Relaxed structures: GeSiCSn

In GeSiCSn, every Si atom was replaced by Zr or Pb. Each began in the structure of GeSiCSn, and the atoms and the lattice relaxed within its symmetry.

GeSiCSn (Pmm2), unstable to distortion according to a learned potential, relaxed in PBEsol (GPAW):
{"group": "Pmm2", "cell": {"a": 3.145, "b": 4.047, "c": 5.639}, "sites": [["C", "1a", 0, 0, 0.0197], ["Ge", "1d", 0.5, 0.5, 0.4364], ["Si", "1c", 0.5, 0, 0.2013], ["Sn", "1b", 0, 0.5, 0.8426]]}
